Relaxed structures from a DFT study of interstitial Ru in MoS2 (P63/mmc)

They can include metastable forms and reference structures, such as a clean host or a free molecule. Learned potentials proposed many of the starting structures, and made any amorphous part.

A periodic cell (Mo38RuS76, charge -1, atomic moments summing to 0.8 μB), relaxed in r2SCAN+rVV10:
115
Lattice="-11.1062 -8.2442 0 1.5866 -13.7404 0 -3.1732 -5.4962 12.4361" pbc="T T T"
Ru -7.928 -6.406 0.472
S -7.996 -21.103 1.58
S -9.505 -18.327 1.609
S -6.349 -18.239 1.58
S -7.934 -15.566 1.598
S -4.759 -15.567 1.597
S -1.591 -15.575 1.587
S -9.518 -12.816 1.587
S -6.346 -12.817 1.589
S -3.173 -12.823 1.584
S -0.003 -12.823 1.596
S -11.111 -10.079 1.596
S -7.932 -10.06 1.607
S -4.755 -10.078 1.596
S -1.579 -10.077 1.589
S -6.281 -7.366 1.58
S -3.166 -7.329 1.596
S 0.008 -7.33 1.587
S -4.772 -4.588 1.605
S -1.59 -4.584 1.586
Mo -3.175 -14.65 3.145
Mo -0.008 -14.659 3.147
Mo -9.518 -14.646 3.146
Mo -6.346 -14.645 3.149
Mo -11.113 -11.91 3.144
Mo -7.933 -11.903 3.146
Mo -4.754 -11.908 3.146
Mo -1.59 -11.911 3.146
Mo -3.163 -9.164 3.147
Mo 0.005 -9.159 3.146
Mo -1.579 -6.416 3.144
Mo -3.175 -3.666 3.143
Mo -9.54 -20.152 3.174
Mo -6.347 -20.151 3.201
Mo -7.941 -17.383 3.175
Mo -4.749 -17.387 3.172
Mo -9.531 -9.175 3.171
Mo -6.335 -9.176 3.172
Mo -4.738 -6.412 3.172
S -7.943 -21.073 4.718
S -9.53 -18.314 4.719
S -6.345 -18.308 4.719
S -3.162 -18.315 4.715
S -11.1 -15.571 4.698
S -1.593 -15.576 4.697
S -7.934 -15.546 4.714
S -4.759 -15.55 4.713
S -9.522 -12.817 4.698
S -6.345 -12.816 4.7
S -3.172 -12.825 4.701
S -0.02 -12.834 4.713
S -11.127 -10.087 4.71
S -7.933 -10.086 4.716
S -4.739 -10.086 4.713
S -1.58 -10.079 4.699
S -6.336 -7.332 4.718
S -3.151 -7.339 4.711
S -1.59 -4.584 4.697
S -11.133 -22.874 7.719
S -1.622 -17.394 7.719
S -12.702 -14.691 7.72
S -9.509 -14.693 7.716
S -11.107 -11.908 7.688
S -7.896 -11.898 7.717
S -9.493 -9.134 7.718
S -9.52 -20.146 7.759
S -6.339 -20.145 7.765
S -11.108 -17.417 7.761
S -7.93 -17.414 7.764
S -4.769 -17.401 7.764
S -6.339 -14.659 7.76
S -3.183 -14.648 7.761
S -4.749 -11.904 7.766
S -1.594 -11.9 7.766
S -6.335 -9.155 7.762
S -3.175 -9.17 7.766
S -4.765 -6.415 7.76
Mo -9.52 -23.788 9.23
Mo -12.718 -12.838 9.231
Mo -9.494 -12.839 9.228
Mo -11.11 -21.068 9.308
Mo -7.928 -21.067 9.306
Mo -12.694 -18.32 9.325
Mo -9.519 -18.321 9.319
Mo -6.346 -18.321 9.325
Mo -3.177 -18.317 9.307
Mo -11.105 -15.57 9.293
Mo -7.934 -15.576 9.306
Mo -4.76 -15.573 9.321
Mo -1.584 -15.573 9.293
Mo -6.343 -12.821 9.307
Mo -3.172 -12.823 9.325
Mo -7.936 -10.078 9.292
Mo -4.759 -10.077 9.325
Mo -6.347 -7.327 9.321
Mo -3.172 -7.333 9.308
S -11.105 -11.908 10.729
S -11.085 -22.917 10.836
S -7.955 -22.915 10.836
S -1.563 -17.415 10.836
S -12.69 -14.631 10.836
S -9.522 -14.629 10.834
S -7.958 -11.919 10.834
S -12.687 -20.155 10.879
S -9.52 -20.159 10.87
S -6.35 -20.157 10.878
S -11.104 -17.389 10.871
S -7.936 -17.398 10.876
S -4.754 -17.404 10.878
S -6.352 -14.652 10.87
S -3.16 -14.665 10.871
S -4.766 -11.912 10.879
S -6.362 -9.167 10.871
S -3.174 -9.154 10.88
S -4.754 -6.408 10.87

A periodic cell (Mo38RuS76, charge +1, atomic moments summing to 0.9 μB), relaxed in r2SCAN+rVV10:
115
Lattice="-11.1062 -8.2442 0 1.5866 -13.7404 0 -3.1732 -5.4962 12.4361" pbc="T T T"
Ru -8.014 -6.367 0.442
S -7.983 -21.138 1.641
S -9.5 -18.329 1.601
S -6.308 -18.245 1.641
S -7.93 -15.553 1.589
S -4.749 -15.558 1.598
S -1.587 -15.572 1.589
S -9.52 -12.818 1.586
S -6.345 -12.82 1.584
S -3.172 -12.823 1.58
S -0.013 -12.831 1.589
S -11.114 -10.088 1.599
S -7.943 -10.073 1.603
S -4.759 -10.081 1.584
S -1.581 -10.077 1.576
S -6.346 -7.325 1.621
S -3.167 -7.324 1.583
S 0.01 -7.327 1.577
S -4.764 -4.57 1.603
S -1.587 -4.582 1.583
Mo -0.007 -14.661 3.149
Mo -9.517 -14.649 3.139
Mo -6.342 -14.644 3.147
Mo -3.168 -14.646 3.147
Mo -11.112 -11.916 3.146
Mo -7.931 -11.907 3.144
Mo -4.755 -11.907 3.138
Mo -1.59 -11.907 3.138
Mo -3.168 -9.161 3.131
Mo 0.008 -9.161 3.132
Mo -1.58 -6.417 3.134
Mo -3.17 -3.666 3.145
Mo -9.542 -20.165 3.156
Mo -6.359 -20.143 3.221
Mo -7.929 -17.376 3.155
Mo -4.735 -17.374 3.184
Mo -9.534 -9.193 3.184
Mo -6.347 -9.174 3.151
Mo -4.746 -6.402 3.151
S -7.962 -21.083 4.733
S -9.524 -18.314 4.702
S -6.345 -18.285 4.733
S -3.153 -18.322 4.72
S -11.101 -15.576 4.689
S -1.59 -15.575 4.702
S -7.933 -15.547 4.706
S -4.751 -15.537 4.718
S -9.518 -12.825 4.697
S -6.34 -12.815 4.699
S -3.17 -12.814 4.697
S -0.022 -12.828 4.707
S -11.132 -10.098 4.717
S -7.92 -10.091 4.719
S -4.744 -10.08 4.696
S -1.581 -10.072 4.688
S -6.326 -7.338 4.715
S -3.157 -7.336 4.693
S -1.587 -4.593 4.697
S -11.131 -22.874 7.714
S -9.521 -20.143 7.748
S -11.107 -17.414 7.749
S -1.62 -17.395 7.713
S -12.702 -14.691 7.71
S -9.509 -14.688 7.714
S -11.102 -11.91 7.685
S -7.899 -11.902 7.715
S -6.336 -9.156 7.75
S -9.495 -9.136 7.71
S -4.766 -6.415 7.748
S -6.34 -20.144 7.751
S -7.93 -17.411 7.753
S -4.767 -17.401 7.754
S -6.339 -14.659 7.75
S -3.181 -14.649 7.751
S -4.749 -11.906 7.754
S -1.592 -11.9 7.754
S -3.177 -9.169 7.752
Mo -9.517 -23.783 9.225
Mo -12.719 -12.842 9.225
Mo -9.488 -12.842 9.234
Mo -11.108 -21.064 9.3
Mo -7.929 -21.064 9.295
Mo -12.694 -18.318 9.312
Mo -9.519 -18.318 9.309
Mo -6.346 -18.319 9.312
Mo -3.177 -18.319 9.299
Mo -11.106 -15.571 9.285
Mo -7.931 -15.577 9.299
Mo -4.758 -15.572 9.311
Mo -1.584 -15.572 9.286
Mo -6.339 -12.822 9.299
Mo -3.17 -12.822 9.313
Mo -7.933 -10.076 9.285
Mo -4.76 -10.078 9.312
Mo -6.348 -7.327 9.308
Mo -3.175 -7.333 9.296
S -11.103 -11.909 10.685
S -11.089 -22.91 10.83
S -7.949 -22.907 10.826
S -1.568 -17.414 10.83
S -12.694 -14.638 10.826
S -9.518 -14.642 10.831
S -7.944 -11.916 10.831
S -12.687 -20.151 10.867
S -9.519 -20.155 10.858
S -6.35 -20.155 10.864
S -11.106 -17.391 10.859
S -7.934 -17.401 10.865
S -4.755 -17.405 10.866
S -6.349 -14.654 10.86
S -3.16 -14.663 10.86
S -4.761 -11.911 10.867
S -6.358 -9.165 10.859
S -3.175 -9.155 10.866
S -4.757 -6.411 10.858

A periodic cell (Mo18RuS36, charge +2), relaxed in r2SCAN+rVV10:
55
Lattice="9.5196 0 0 4.7598 8.2442 0 0 0 12.4361" pbc="T T T"
S 1.542 0.894 1.474
S 4.736 0.896 1.462
S 7.933 0.896 1.472
S 3.148 3.672 1.48
S 6.324 3.674 1.48
S 9.498 3.657 1.496
S 4.734 6.399 1.499
S 7.893 6.384 1.477
S 11.098 6.382 1.476
Mo 3.118 1.827 2.997
Mo 6.347 1.827 2.993
Mo 9.492 1.819 3.042
Mo 4.731 4.561 3.049
Mo 6.319 7.314 3.047
Mo 9.493 7.272 3.005
Mo 12.66 7.313 3.045
Mo 7.903 4.565 3.051
Mo 11.08 4.562 3.051
S 4.74 0.893 4.448
S 1.569 0.917 4.584
S 7.902 0.917 4.58
S 3.153 3.639 4.597
S 6.319 3.641 4.594
S 9.495 3.656 4.605
S 4.732 6.403 4.601
S 7.917 6.402 4.591
S 11.075 6.399 4.595
Ru 4.742 1.082 6.656
S 9.515 1.834 7.837
S 4.753 4.571 7.817
S 7.937 4.612 7.808
S 11.093 4.604 7.803
S 6.324 7.347 7.814
S 12.701 7.346 7.813
S 9.512 7.399 7.812
S 3.057 1.841 7.856
S 6.436 1.831 7.864
Mo 1.562 0.918 9.41
Mo 7.959 0.916 9.409
Mo 4.763 0.974 9.444
Mo 3.148 3.69 9.365
Mo 6.37 3.688 9.361
Mo 9.52 3.694 9.36
Mo 4.757 6.416 9.357
Mo 11.127 6.445 9.353
Mo 7.914 6.454 9.35
S 9.518 1.873 10.947
S 4.761 4.583 10.914
S 7.939 4.615 10.914
S 11.093 4.612 10.917
S 6.335 7.31 10.936
S 9.516 7.339 10.913
S 12.687 7.314 10.938
S 3.148 1.869 10.954
S 6.371 1.868 10.954

A periodic cell (Mo18RuS36, charge +1, atomic moments summing to 0.9 μB), relaxed in r2SCAN+rVV10:
55
Lattice="9.5196 0 0 4.7598 8.2442 0 0 0 12.4361" pbc="T T T"
S 1.543 0.897 1.63
S 4.754 0.914 1.572
S 8.011 0.885 1.622
S 3.162 3.665 1.569
S 6.355 3.672 1.556
S 9.52 3.651 1.597
S 7.919 6.426 1.597
S 11.116 6.422 1.599
S 4.766 6.511 1.624
Mo 3.179 1.837 3.133
Mo 6.339 1.834 3.109
Mo 4.755 4.574 3.103
Mo 7.929 4.58 3.133
Mo 11.102 4.58 3.14
Mo 9.515 7.328 3.141
Mo 9.522 1.847 3.205
Mo 6.36 7.328 3.205
Mo 12.676 7.323 3.199
S 1.615 0.936 4.731
S 4.77 0.932 4.679
S 7.905 0.935 4.718
S 3.189 3.67 4.677
S 6.328 3.658 4.664
S 9.517 3.696 4.713
S 4.758 6.383 4.714
S 7.957 6.398 4.714
S 11.081 6.401 4.715
S 3.197 1.843 7.715
S 6.321 1.845 7.715
S 9.521 1.862 7.716
S 4.761 4.548 7.716
S 6.374 7.31 7.712
S 12.663 7.308 7.698
S 7.951 4.586 7.765
S 11.09 4.574 7.753
S 9.509 7.312 7.751
Mo 1.603 0.921 9.231
Mo 7.919 0.917 9.224
Mo 4.757 6.397 9.224
Mo 4.763 0.916 9.289
Mo 3.177 3.664 9.29
Mo 6.35 3.664 9.295
Mo 9.524 3.67 9.326
Mo 7.94 6.41 9.321
Mo 11.101 6.407 9.296
S 9.512 1.734 10.806
S 3.163 1.822 10.831
S 6.36 1.819 10.832
S 4.759 4.593 10.832
S 12.738 7.348 10.799
S 6.268 7.358 10.808
S 7.924 4.572 10.873
S 11.117 4.579 10.861
S 9.525 7.33 10.858
Ru 14.275 8.242 12.432

A periodic cell (Mo38RuS76, charge +1, atomic moments summing to 0.9 μB), relaxed in r2SCAN+rVV10:
115
Lattice="-11.1062 -8.2442 0 1.5866 -13.7404 0 -3.1732 -5.4962 12.4361" pbc="T T T"
Ru -0.003 -0.002 0
S -7.961 -21.079 1.636
S -9.51 -18.34 1.596
S -6.342 -18.318 1.583
S -7.929 -15.578 1.567
S -4.754 -15.565 1.568
S -1.567 -15.556 1.595
S 0.08 -12.853 1.633
S -9.517 -12.819 1.564
S -6.355 -12.816 1.566
S -3.177 -12.821 1.567
S -7.95 -10.055 1.597
S -4.769 -10.069 1.566
S -1.583 -10.074 1.563
S -11.094 -9.985 1.635
S -6.35 -7.321 1.58
S -3.176 -7.325 1.56
S 0.002 -7.334 1.561
S -4.755 -4.571 1.571
S -1.589 -4.576 1.565
Mo -7.929 -17.398 3.138
Mo -4.754 -17.393 3.128
Mo -9.517 -14.653 3.114
Mo -6.346 -14.65 3.119
Mo -3.171 -14.648 3.131
Mo -11.106 -11.913 3.115
Mo -7.936 -11.901 3.13
Mo -4.763 -11.903 3.118
Mo -1.594 -11.9 3.117
Mo -6.344 -9.154 3.136
Mo -3.171 -9.156 3.114
Mo 0.004 -9.159 3.127
Mo -4.753 -6.407 3.124
Mo -1.586 -6.411 3.112
Mo -3.17 -3.657 3.131
Mo -9.505 -20.13 3.213
Mo -6.329 -20.137 3.156
Mo -0.011 -14.657 3.209
Mo -9.496 -9.151 3.214
S -7.904 -21.047 4.748
S -9.519 -18.278 4.719
S -6.334 -18.302 4.696
S -3.171 -18.319 4.681
S -11.107 -15.566 4.672
S -7.933 -15.558 4.68
S -4.764 -15.561 4.682
S -1.618 -15.584 4.715
S -9.528 -12.829 4.676
S -6.345 -12.823 4.678
S -3.177 -12.811 4.679
S -0.025 -12.803 4.728
S -11.104 -10.102 4.726
S -7.9 -10.091 4.719
S -4.75 -10.075 4.678
S -1.593 -10.075 4.675
S -6.329 -7.322 4.693
S -3.166 -7.328 4.672
S -1.581 -4.585 4.676
S -6.364 -20.159 7.743
S -4.793 -17.39 7.717
S -1.588 -17.379 7.711
S -12.668 -14.677 7.708
S -11.075 -11.897 7.722
S -6.359 -9.178 7.741
S -3.174 -9.203 7.717
S -4.788 -6.434 7.688
S -11.111 -22.896 7.761
S -9.526 -20.153 7.764
S -11.099 -17.406 7.761
S -7.942 -17.406 7.759
S -9.515 -14.67 7.757
S -6.347 -14.658 7.759
S -3.165 -14.652 7.761
S -7.929 -11.92 7.755
S -4.76 -11.922 7.757
S -1.585 -11.915 7.764
S -9.522 -9.162 7.755
Mo -3.196 -18.33 9.222
Mo -12.681 -12.824 9.228
Mo -3.187 -7.351 9.223
Mo -9.523 -23.824 9.306
Mo -11.107 -21.07 9.324
Mo -7.939 -21.074 9.313
Mo -12.696 -18.322 9.309
Mo -9.522 -18.325 9.322
Mo -6.349 -18.327 9.3
Mo -11.099 -15.581 9.32
Mo -7.93 -15.578 9.318
Mo -4.757 -15.58 9.306
Mo -1.586 -15.568 9.321
Mo -9.521 -12.833 9.305
Mo -6.347 -12.831 9.317
Mo -3.175 -12.828 9.322
Mo -7.938 -10.088 9.308
Mo -4.763 -10.083 9.299
Mo -6.364 -7.343 9.281
S -1.599 -17.495 10.802
S -4.742 -17.426 10.839
S -12.772 -14.629 10.804
S -11.125 -11.925 10.842
S -3.182 -9.141 10.84
S -4.731 -6.401 10.8
S -11.104 -22.905 10.872
S -7.937 -22.91 10.866
S -9.517 -20.156 10.877
S -6.343 -20.16 10.856
S -12.695 -20.147 10.875
S -11.11 -17.408 10.873
S -7.924 -17.412 10.871
S -9.516 -14.66 10.87
S -6.337 -14.665 10.87
S -3.176 -14.661 10.873
S -7.939 -11.916 10.868
S -4.763 -11.903 10.87
S -6.35 -9.163 10.854

A periodic cell (Mo18RuS36, charge +2), relaxed in HSE06:
55
Lattice="9.5196 0 0 4.7598 8.2442 0 0 0 12.4361" pbc="T T T"
S 1.51 0.875 1.639
S 4.76 0.909 1.576
S 8.011 0.873 1.634
S 3.163 3.675 1.575
S 6.362 3.677 1.567
S 9.52 3.656 1.616
S 7.922 6.423 1.617
S 11.119 6.424 1.62
S 4.758 6.508 1.636
Mo 3.174 1.836 3.089
Mo 6.341 1.838 3.087
Mo 4.759 4.575 3.087
Mo 7.93 4.58 3.134
Mo 11.103 4.58 3.135
Mo 9.516 7.33 3.135
Mo 9.514 1.848 3.195
Mo 6.355 7.318 3.197
Mo 12.676 7.321 3.197
S 4.763 0.945 4.637
S 3.197 3.658 4.638
S 6.325 3.656 4.636
S 1.622 0.941 4.688
S 7.898 0.941 4.691
S 9.52 3.695 4.692
S 4.759 6.375 4.691
S 7.958 6.402 4.693
S 11.081 6.402 4.695
S 3.197 1.842 7.736
S 6.32 1.842 7.736
S 9.521 1.87 7.738
S 4.758 4.549 7.737
S 6.382 7.305 7.739
S 12.657 7.303 7.741
S 7.954 4.589 7.793
S 11.082 4.586 7.792
S 9.516 7.299 7.793
Mo 1.602 0.923 9.235
Mo 7.924 0.927 9.232
Mo 4.766 6.395 9.234
Mo 4.763 0.914 9.295
Mo 3.175 3.664 9.294
Mo 6.349 3.664 9.295
Mo 9.52 3.669 9.342
Mo 7.938 6.406 9.342
Mo 11.105 6.408 9.342
S 9.519 1.738 10.794
S 3.16 1.82 10.811
S 6.357 1.821 10.812
S 4.759 4.588 10.813
S 6.268 7.369 10.796
S 12.772 7.371 10.789
S 7.917 4.567 10.862
S 11.116 4.569 10.855
S 9.519 7.335 10.854
Ru 14.275 8.241 12.432

A periodic cell (Mo18RuS36, charge +1, net moment 3 μB), relaxed in HSE06:
55
Lattice="9.5196 0 0 4.7598 8.2442 0 0 0 12.4361" pbc="T T T"
Ru 3.096 1.855 0.449
S 7.925 0.918 1.64
S 6.348 3.671 1.642
S 9.534 3.656 1.641
S 7.93 6.415 1.644
S 11.11 6.419 1.631
S 1.532 0.858 1.67
S 4.773 0.931 1.656
S 3.212 3.713 1.669
S 4.764 6.407 1.652
Mo 3.155 1.83 3.22
Mo 6.351 1.839 3.176
Mo 9.499 1.816 3.178
Mo 4.774 4.586 3.195
Mo 7.939 4.574 3.163
Mo 11.106 4.591 3.168
Mo 6.335 7.303 3.198
Mo 9.518 7.318 3.167
Mo 12.686 7.327 3.172
S 1.567 0.904 4.728
S 4.77 0.909 4.709
S 7.925 0.91 4.713
S 3.171 3.684 4.722
S 6.372 3.665 4.714
S 9.526 3.665 4.702
S 4.746 6.415 4.726
S 7.952 6.401 4.711
S 11.107 6.419 4.707
S 3.179 1.831 7.711
S 6.367 1.839 7.725
S 9.502 1.84 7.724
S 4.781 4.591 7.721
S 7.935 4.58 7.747
S 11.088 4.591 7.723
S 6.345 7.306 7.721
S 9.524 7.306 7.725
S 12.691 7.326 7.743
Mo 1.57 0.905 9.228
Mo 4.792 0.903 9.236
Mo 3.179 3.698 9.228
Mo 7.938 0.922 9.273
Mo 6.35 3.665 9.273
Mo 9.527 3.665 9.273
Mo 4.769 6.413 9.269
Mo 7.937 6.419 9.273
Mo 11.106 6.411 9.272
S 3.177 1.835 10.678
S 6.342 1.822 10.798
S 9.531 1.821 10.797
S 4.749 4.578 10.794
S 7.934 4.58 10.807
S 11.118 4.576 10.799
S 6.342 7.339 10.794
S 9.524 7.333 10.801
S 12.693 7.325 10.805

A periodic cell (Mo18RuS36), relaxed in HSE06:
55
Lattice="9.5196 0 0 4.7598 8.2442 0 0 0 12.4361" pbc="T T T"
Ru 3.156 1.827 0.47
S 1.543 0.894 1.633
S 4.79 0.91 1.634
S 7.935 0.92 1.638
S 3.181 3.699 1.633
S 6.336 3.66 1.637
S 9.531 3.663 1.643
S 4.762 6.413 1.636
S 7.936 6.424 1.641
S 11.115 6.416 1.631
Mo 3.165 1.824 3.217
Mo 6.352 1.821 3.17
Mo 9.502 1.821 3.178
Mo 4.752 4.589 3.171
Mo 7.927 4.575 3.156
Mo 11.105 4.592 3.175
Mo 6.328 7.317 3.176
Mo 9.53 7.318 3.172
Mo 12.692 7.326 3.168
S 1.569 0.905 4.714
S 4.775 0.905 4.708
S 7.928 0.909 4.712
S 3.172 3.68 4.71
S 6.353 3.668 4.696
S 9.514 3.673 4.698
S 4.752 6.412 4.711
S 7.938 6.405 4.696
S 11.118 6.419 4.71
S 3.174 1.832 7.72
S 6.365 1.844 7.729
S 9.505 1.842 7.731
S 4.779 4.588 7.731
S 11.088 4.588 7.73
S 6.345 7.309 7.73
S 9.52 7.306 7.728
S 12.693 7.327 7.747
S 7.935 4.581 7.754
Mo 1.573 0.908 9.243
Mo 4.785 0.906 9.238
Mo 3.177 3.691 9.242
Mo 7.937 0.925 9.276
Mo 6.349 3.666 9.282
Mo 9.527 3.665 9.281
Mo 4.769 6.411 9.276
Mo 7.936 6.42 9.281
Mo 11.104 6.411 9.272
S 3.18 1.831 10.725
S 6.336 1.82 10.804
S 9.529 1.819 10.805
S 4.746 4.577 10.805
S 7.934 4.581 10.816
S 11.119 4.579 10.805
S 6.34 7.34 10.805
S 9.525 7.339 10.803
S 12.691 7.327 10.808

A periodic cell (Mo18RuS36, charge -1, net moment 1 μB), relaxed in HSE06:
55
Lattice="9.5196 0 0 4.7598 8.2442 0 0 0 12.4361" pbc="T T T"
Ru 3.156 1.823 0.487
S 1.516 0.88 1.606
S 4.815 0.898 1.611
S 7.934 0.922 1.649
S 3.183 3.723 1.61
S 6.34 3.662 1.648
S 9.529 3.664 1.65
S 4.761 6.411 1.647
S 7.936 6.421 1.649
S 11.113 6.415 1.646
Mo 3.166 1.825 3.197
Mo 6.353 1.829 3.187
Mo 9.501 1.829 3.194
Mo 4.76 4.586 3.187
Mo 7.929 4.577 3.172
Mo 11.1 4.587 3.19
Mo 6.335 7.313 3.191
Mo 9.523 7.316 3.188
Mo 12.692 7.327 3.179
S 1.585 0.915 4.71
S 4.758 0.915 4.707
S 7.929 0.908 4.726
S 3.171 3.661 4.708
S 6.354 3.669 4.714
S 9.513 3.671 4.714
S 4.752 6.413 4.724
S 7.935 6.407 4.711
S 11.116 6.418 4.721
S 3.174 1.833 7.71
S 6.365 1.844 7.721
S 9.504 1.842 7.723
S 4.78 4.588 7.723
S 7.936 4.58 7.746
S 11.088 4.587 7.723
S 6.346 7.309 7.721
S 9.52 7.308 7.72
S 12.694 7.328 7.739
Mo 1.575 0.909 9.231
Mo 4.78 0.908 9.229
Mo 3.176 3.687 9.232
Mo 7.936 0.924 9.269
Mo 6.349 3.665 9.273
Mo 9.527 3.664 9.274
Mo 4.768 6.412 9.269
Mo 7.936 6.42 9.272
Mo 11.105 6.412 9.264
S 3.175 1.83 10.742
S 6.331 1.821 10.797
S 9.534 1.819 10.799
S 4.746 4.573 10.798
S 7.934 4.581 10.81
S 11.122 4.576 10.797
S 6.343 7.345 10.798
S 9.524 7.343 10.795
S 12.692 7.327 10.803

A periodic cell (Mo18RuS36, charge -2), relaxed in HSE06:
55
Lattice="9.5196 0 0 4.7598 8.2442 0 0 0 12.4361" pbc="T T T"
Ru 3.159 1.818 0.517
S 1.484 0.862 1.57
S 4.851 0.881 1.573
S 9.523 3.665 1.65
S 3.186 3.755 1.571
S 7.934 6.416 1.649
S 7.93 0.925 1.655
S 6.346 3.665 1.651
S 4.76 6.408 1.654
S 11.113 6.415 1.655
Mo 3.165 1.825 3.15
Mo 6.354 1.843 3.2
Mo 9.498 1.839 3.2
Mo 4.771 4.581 3.198
Mo 7.932 4.58 3.182
Mo 11.094 4.581 3.193
Mo 6.341 7.306 3.197
Mo 9.515 7.313 3.192
Mo 12.691 7.327 3.183
S 1.605 0.926 4.695
S 4.735 0.927 4.694
S 7.929 0.909 4.734
S 3.171 3.637 4.695
S 6.357 3.672 4.727
S 9.514 3.67 4.722
S 4.753 6.414 4.731
S 7.934 6.409 4.72
S 11.113 6.416 4.723
S 3.174 1.834 7.709
S 6.363 1.844 7.721
S 9.504 1.841 7.72
S 4.778 4.586 7.724
S 7.937 4.58 7.745
S 11.091 4.586 7.724
S 6.346 7.309 7.718
S 9.52 7.311 7.721
S 12.694 7.328 7.739
Mo 1.579 0.91 9.229
Mo 4.773 0.912 9.232
Mo 3.176 3.679 9.236
Mo 7.936 0.923 9.269
Mo 6.35 3.665 9.272
Mo 9.528 3.663 9.274
Mo 4.769 6.413 9.268
Mo 7.936 6.421 9.271
Mo 11.106 6.413 9.264
S 3.167 1.828 10.784
S 6.328 1.823 10.798
S 9.539 1.818 10.799
S 4.747 4.571 10.798
S 7.936 4.581 10.81
S 11.122 4.574 10.798
S 6.347 7.349 10.799
S 9.522 7.345 10.796
S 12.693 7.328 10.803

A periodic cell (Mo18RuS36, charge +2, net moment 2 μB), relaxed in HSE06:
55
Lattice="9.5196 0 0 4.7598 8.2442 0 0 0 12.4361" pbc="T T T"
Ru 3.168 1.833 0.434
S 7.933 0.922 1.648
S 6.347 3.665 1.643
S 9.523 3.666 1.645
S 4.764 6.41 1.646
S 7.935 6.415 1.644
S 11.107 6.413 1.641
S 1.543 0.892 1.687
S 4.798 0.898 1.687
S 3.176 3.709 1.689
Mo 3.165 1.825 3.219
Mo 6.355 1.836 3.182
Mo 9.5 1.835 3.184
Mo 4.769 4.584 3.182
Mo 7.929 4.577 3.165
Mo 11.089 4.588 3.184
Mo 6.34 7.309 3.184
Mo 9.519 7.308 3.183
Mo 12.689 7.324 3.172
S 1.57 0.906 4.728
S 4.772 0.907 4.726
S 7.929 0.908 4.716
S 3.172 3.681 4.724
S 6.358 3.671 4.716
S 9.511 3.672 4.717
S 4.752 6.413 4.716
S 7.934 6.404 4.717
S 11.112 6.416 4.718
S 3.174 1.832 7.705
S 6.369 1.84 7.719
S 9.5 1.838 7.72
S 4.779 4.593 7.72
S 7.934 4.58 7.743
S 11.089 4.593 7.719
S 6.341 7.306 7.72
S 9.524 7.303 7.718
S 12.692 7.326 7.741
Mo 1.562 0.903 9.226
Mo 4.796 0.9 9.224
Mo 3.177 3.704 9.226
Mo 7.937 0.922 9.269
Mo 6.349 3.666 9.27
Mo 9.527 3.666 9.269
Mo 4.767 6.413 9.269
Mo 7.937 6.42 9.268
Mo 11.106 6.412 9.27
S 3.176 1.832 10.64
S 6.341 1.822 10.792
S 9.523 1.823 10.793
S 4.751 4.58 10.794
S 7.934 4.581 10.802
S 11.113 4.579 10.797
S 6.341 7.334 10.792
S 9.523 7.334 10.795
S 12.691 7.326 10.804

A periodic cell (Mo18RuS36, net moment 2 μB), relaxed in HSE06:
55
Lattice="9.5196 0 0 4.7598 8.2442 0 0 0 12.4361" pbc="T T T"
Ru 3.076 1.83 0.462
S 1.481 0.835 1.642
S 4.792 0.927 1.64
S 11.112 6.42 1.645
S 7.924 0.922 1.655
S 3.215 3.721 1.652
S 6.356 3.674 1.657
S 9.532 3.656 1.653
S 4.764 6.405 1.664
S 7.93 6.417 1.656
Mo 3.156 1.831 3.204
Mo 6.352 1.845 3.193
Mo 9.5 1.821 3.198
Mo 4.779 4.585 3.209
Mo 7.943 4.578 3.181
Mo 11.108 4.587 3.181
Mo 6.337 7.302 3.215
Mo 9.517 7.32 3.183
Mo 12.688 7.327 3.185
S 1.585 0.914 4.727
S 4.756 0.919 4.71
S 7.925 0.91 4.73
S 3.174 3.667 4.72
S 6.374 3.67 4.73
S 9.53 3.668 4.717
S 4.749 6.414 4.74
S 7.953 6.407 4.724
S 11.108 6.417 4.717
S 3.179 1.833 7.697
S 6.369 1.84 7.714
S 9.503 1.839 7.716
S 4.781 4.592 7.712
S 7.935 4.58 7.739
S 11.086 4.59 7.714
S 6.345 7.309 7.714
S 9.522 7.306 7.714
S 12.691 7.326 7.737
Mo 1.578 0.909 9.219
Mo 4.788 0.906 9.221
Mo 3.18 3.693 9.216
Mo 7.938 0.922 9.265
Mo 6.349 3.665 9.264
Mo 9.527 3.663 9.264
Mo 4.769 6.413 9.262
Mo 7.936 6.42 9.264
Mo 11.104 6.41 9.262
S 3.189 1.839 10.692
S 6.336 1.821 10.788
S 9.537 1.819 10.79
S 4.747 4.574 10.786
S 7.933 4.579 10.799
S 11.12 4.573 10.789
S 6.346 7.346 10.787
S 9.522 7.338 10.79
S 12.691 7.325 10.796

A periodic cell (Mo18RuS36, charge +1, net moment 3 μB), relaxed in HSE06:
55
Lattice="9.5196 0 0 4.7598 8.2442 0 0 0 12.4361" pbc="T T T"
Ru 3.165 1.825 0.434
S 1.519 0.88 1.686
S 4.819 0.89 1.688
S 7.931 0.924 1.668
S 3.178 3.726 1.689
S 6.35 3.668 1.665
S 9.52 3.667 1.664
S 4.764 6.409 1.667
S 7.935 6.414 1.664
S 11.105 6.412 1.664
Mo 3.166 1.825 3.221
Mo 6.355 1.843 3.21
Mo 9.5 1.84 3.21
Mo 4.773 4.582 3.209
Mo 7.932 4.58 3.192
Mo 11.088 4.585 3.207
Mo 6.343 7.306 3.209
Mo 9.516 7.309 3.208
Mo 12.688 7.325 3.192
S 1.582 0.913 4.738
S 4.761 0.915 4.736
S 7.93 0.908 4.739
S 3.173 3.665 4.735
S 6.36 3.672 4.741
S 9.512 3.67 4.74
S 4.752 6.413 4.738
S 7.934 6.405 4.739
S 11.111 6.415 4.737
S 3.174 1.832 7.681
S 6.371 1.841 7.701
S 9.497 1.838 7.702
S 4.781 4.595 7.702
S 7.935 4.581 7.727
S 11.088 4.595 7.701
S 6.341 7.304 7.701
S 9.524 7.304 7.7
S 12.692 7.327 7.728
Mo 1.564 0.903 9.2
Mo 4.793 0.902 9.2
Mo 3.177 3.7 9.2
Mo 7.937 0.922 9.254
Mo 6.349 3.666 9.252
Mo 9.528 3.665 9.251
Mo 4.767 6.413 9.254
Mo 7.937 6.421 9.25
Mo 11.105 6.412 9.253
S 3.173 1.832 10.627
S 6.335 1.823 10.775
S 9.531 1.822 10.775
S 4.748 4.574 10.775
S 7.935 4.581 10.786
S 11.118 4.574 10.777
S 6.345 7.341 10.775
S 9.521 7.34 10.777
S 12.691 7.326 10.788
